Relaxed structures: Ta4W2Mo3

Films of Ta4W2Mo3 with (10-10) faces were cut to different thicknesses. Each has the bulk's composition, and bare surfaces. Indices refer to the conventional cell of the ordered crystal (P-3m1). The in-plane lattice was held at the bulk's, and all atoms relaxed.

The (10-10) surface of Ta4W2Mo3 (P-3m1), 3.9 Å film, relaxed in r2SCAN:
9
Lattice="4.5386 0 0 0 8.3708 0 0 0 15.6061" pbc="T T F"
Ta 0 7.384 6.615
W 0 1.755 6.659
Mo 0 4.434 6.691
Mo 2.269 0 7.803
Ta 2.269 2.748 7.834
Ta 2.269 5.623 7.772
Mo 0 3.937 8.915
W 0 6.616 8.947
Ta 0 0.987 8.991

The (10-10) surface of Ta4W2Mo3 (P-3m1), 3.9 Å film, relaxed in PBEsol:
9
Lattice="4.5139 0 0 0 8.3131 0 0 0 15.6061" pbc="T T F"
Ta 0 7.345 6.616
W 0 1.752 6.668
Mo 0 4.424 6.698
Mo 2.257 0 7.803
Ta 2.257 2.731 7.829
Ta 2.257 5.582 7.777
Mo 0 3.889 8.908
W 0 6.562 8.938
Ta 0 0.968 8.991

The (10-10) surface of Ta4W2Mo3 (P-3m1), 7.8 Å film, relaxed in r2SCAN:
18
Lattice="4.5386 0 0 0 8.3708 0 0 0 19.5153" pbc="T T F"
W 0 1.783 6.629
Ta 0 7.388 6.619
Mo 0 4.46 6.704
Ta 2.269 5.627 7.747
Mo 2.269 0.011 7.767
Ta 2.269 2.738 7.785
Ta 0 0.94 9.098
Mo 0 3.768 9.085
W 0 6.487 9.085
W 2.269 1.884 10.43
Mo 2.269 4.602 10.43
Ta 2.269 7.431 10.417
Ta 0 5.633 11.731
Mo 0 8.36 11.749
Ta 0 2.743 11.768
Mo 2.269 3.91 12.812
Ta 2.269 0.983 12.897
W 2.269 6.587 12.886

The (10-10) surface of Ta4W2Mo3 (P-3m1), 7.8 Å film, relaxed in PBEsol:
18
Lattice="4.5139 0 0 0 8.3131 0 0 0 19.5153" pbc="T T F"
Ta 0 7.342 6.633
W 0 1.775 6.651
Mo 0 4.44 6.721
Mo 2.257 0.009 7.781
Ta 2.257 2.722 7.792
Ta 2.257 5.581 7.759
Ta 0 0.931 9.109
Mo 0 3.738 9.095
W 0 6.441 9.09
W 2.257 1.872 10.425
Mo 2.257 4.575 10.421
Ta 2.257 7.383 10.406
Ta 0 5.591 11.723
Mo 0 8.304 11.734
Ta 0 2.732 11.757
Mo 2.257 3.873 12.794
Ta 2.257 0.971 12.883
W 2.257 6.538 12.864

The (10-10) surface of Ta4W2Mo3 (P-3m1), 11.7 Å film, relaxed in r2SCAN:
27
Lattice="4.5386 0 0 0 8.3708 0 0 0 23.4244" pbc="T T F"
W 0 1.807 6.611
Ta 0 7.404 6.619
Mo 0 4.46 6.687
Mo 2.269 0.014 7.744
Ta 2.269 5.619 7.748
Ta 2.269 2.745 7.754
Ta 0 0.941 9.088
Mo 0 3.77 9.082
W 0 6.491 9.067
W 2.269 1.905 10.402
Mo 2.269 4.593 10.406
Ta 2.269 7.441 10.406
Mo 0 0 11.712
Ta 0 2.743 11.728
Ta 0 5.628 11.696
Ta 2.269 0.929 13.018
Mo 2.269 3.778 13.019
W 2.269 6.465 13.023
Mo 0 4.601 14.343
Ta 0 7.43 14.336
W 0 1.88 14.358
Ta 2.269 2.752 15.677
Ta 2.269 5.626 15.67
Mo 2.269 8.357 15.681
Mo 0 3.911 16.737
Ta 0 0.966 16.806
W 0 6.563 16.813

The (10-10) surface of Ta4W2Mo3 (P-3m1), 11.7 Å film, relaxed in PBEsol:
27
Lattice="4.5139 0 0 0 8.3131 0 0 0 23.4244" pbc="T T F"
W 0 1.794 6.648
Ta 0 7.354 6.644
Mo 0 4.445 6.717
Mo 2.257 0.01 7.772
Ta 2.257 2.73 7.773
Ta 2.257 5.572 7.771
Ta 0 0.93 9.11
Mo 0 3.739 9.1
W 0 6.446 9.087
W 2.257 1.891 10.41
Mo 2.257 4.565 10.41
Ta 2.257 7.39 10.412
Mo 0 0 11.712
Ta 0 2.731 11.728
Ta 0 5.583 11.697
Ta 2.257 0.923 13.012
Mo 2.257 3.748 13.015
W 2.257 6.422 13.014
W 0 1.867 14.338
Mo 0 4.574 14.324
Ta 0 7.383 14.314
Ta 2.257 2.741 15.653
Ta 2.257 5.583 15.652
Mo 2.257 8.303 15.652
Mo 0 3.868 16.707
Ta 0 0.959 16.78
W 0 6.519 16.777

The (10-10) surface of Ta4W2Mo3 (P-3m1), 15.6 Å film, relaxed in r2SCAN:
36
Lattice="4.5386 0 0 0 8.3708 0 0 0 27.3336" pbc="T T F"
W 0 1.796 6.594
Ta 0 7.4 6.6
Mo 0 4.461 6.669
Mo 2.269 0.009 7.736
Ta 2.269 2.74 7.749
Ta 2.269 5.614 7.739
Ta 0 0.934 9.073
Mo 0 3.766 9.064
W 0 6.485 9.053
W 2.269 1.902 10.383
Mo 2.269 4.593 10.388
Ta 2.269 7.436 10.395
Mo 0 0.002 11.697
Ta 0 2.751 11.703
Ta 0 5.623 11.692
Ta 2.269 0.932 13.013
Mo 2.269 3.781 13.009
W 2.269 6.474 13.009
W 0 1.897 14.324
Mo 0 4.59 14.324
Ta 0 7.439 14.32
Ta 2.269 2.748 15.642
Ta 2.269 5.62 15.63
Mo 2.269 8.368 15.637
Ta 0 0.934 16.938
Mo 0 3.777 16.946
W 0 6.469 16.951
W 2.269 1.886 18.281
Mo 2.269 4.605 18.269
Ta 2.269 7.436 18.26
Ta 0 2.757 19.594
Ta 0 5.631 19.584
Mo 0 8.361 19.597
Ta 2.269 0.97 20.733
Mo 2.269 3.91 20.664
W 2.269 6.575 20.74

The (10-10) surface of Ta4W2Mo3 (P-3m1), 15.6 Å film, relaxed in PBEsol:
36
Lattice="4.5139 0 0 0 8.3131 0 0 0 27.3336" pbc="T T F"
W 0 1.786 6.641
Ta 0 7.35 6.636
Mo 0 4.447 6.71
Mo 2.257 0.007 7.777
Ta 2.257 2.727 7.781
Ta 2.257 5.57 7.774
Ta 0 0.925 9.106
Mo 0 3.735 9.095
W 0 6.441 9.084
W 2.257 1.887 10.405
Mo 2.257 4.567 10.403
Ta 2.257 7.386 10.413
Mo 0 0.002 11.71
Ta 0 2.739 11.715
Ta 0 5.578 11.704
Ta 2.257 0.925 13.019
Mo 2.257 3.75 13.015
W 2.257 6.431 13.014
W 0 1.882 14.319
Mo 0 4.563 14.319
Ta 0 7.388 14.315
Ta 2.257 2.736 15.63
Ta 2.257 5.574 15.618
Mo 2.257 8.312 15.624
Ta 0 0.927 16.921
Mo 0 3.747 16.931
W 0 6.426 16.929
W 2.257 1.872 18.25
Mo 2.257 4.578 18.239
Ta 2.257 7.388 18.228
Ta 0 2.743 19.56
Ta 0 5.587 19.553
Mo 0 8.306 19.557
Mo 2.257 3.866 20.623
Ta 2.257 0.963 20.698
W 2.257 6.527 20.692
